Relaxed structures: V6CrRu

Hydrostatic pressure was applied to V6CrRu. The atoms and the lattice relaxed at each pressure.

V6CrRu (Cmmm), relaxed in PBEsol (VASP):
{"group": "Cmmm", "cell": {"a": 5.878, "b": 8.326, "c": 4.133}, "sites": [["Cr", "2a", 0, 0, 0], ["Ru", "2b", 0, 0.5, 0], ["V", "4e", 0.25, 0.25, 0], ["V", "4h", 0.2434, 0, 0.5], ["V", "4j", 0, 0.2476, 0.5]]}

V6CrRu (Cmmm), at 5 GPa, relaxed in r2SCAN (VASP):
{"group": "Cmmm", "cell": {"a": 5.88, "b": 8.346, "c": 4.127}, "sites": [["Cr", "2a", 0, 0, 0], ["Ru", "2b", 0, 0.5, 0], ["V", "4e", 0.25, 0.25, 0], ["V", "4h", 0.2429, 0, 0.5], ["V", "4j", 0, 0.2475, 0.5]]}

V6CrRu (Cmmm), at 5 GPa, relaxed in PBEsol (VASP):
{"group": "Cmmm", "cell": {"a": 5.837, "b": 8.27, "c": 4.104}, "sites": [["Cr", "2a", 0, 0, 0], ["Ru", "2b", 0, 0.5, 0], ["V", "4e", 0.25, 0.25, 0], ["V", "4h", 0.2433, 0, 0.5], ["V", "4j", 0, 0.2477, 0.5]]}

V6CrRu (Cmmm), at 10 GPa, relaxed in r2SCAN (VASP):
{"group": "Cmmm", "cell": {"a": 5.842, "b": 8.291, "c": 4.1}, "sites": [["Cr", "2a", 0, 0, 0], ["Ru", "2b", 0, 0.5, 0], ["V", "4e", 0.25, 0.25, 0], ["V", "4h", 0.2428, 0, 0.5], ["V", "4j", 0, 0.2476, 0.5]]}

V6CrRu (Cmmm), at 10 GPa, relaxed in PBEsol (VASP):
{"group": "Cmmm", "cell": {"a": 5.801, "b": 8.218, "c": 4.077}, "sites": [["Cr", "2a", 0, 0, 0], ["Ru", "2b", 0, 0.5, 0], ["V", "4e", 0.25, 0.25, 0], ["V", "4h", 0.2431, 0, 0.5], ["V", "4j", 0, 0.2478, 0.5]]}

V6CrRu (Cmmm), at 20 GPa, relaxed in r2SCAN (VASP):
{"group": "Cmmm", "cell": {"a": 5.775, "b": 8.195, "c": 4.052}, "sites": [["Cr", "2a", 0, 0, 0], ["Ru", "2b", 0, 0.5, 0], ["V", "4e", 0.25, 0.25, 0], ["V", "4h", 0.2427, 0, 0.5], ["V", "4j", 0, 0.2478, 0.5]]}

V6CrRu (Cmmm), at 20 GPa, relaxed in PBEsol (VASP):
{"group": "Cmmm", "cell": {"a": 5.735, "b": 8.124, "c": 4.03}, "sites": [["Cr", "2a", 0, 0, 0], ["Ru", "2b", 0, 0.5, 0], ["V", "4e", 0.25, 0.25, 0], ["V", "4h", 0.2429, 0, 0.5], ["V", "4j", 0, 0.2479, 0.5]]}
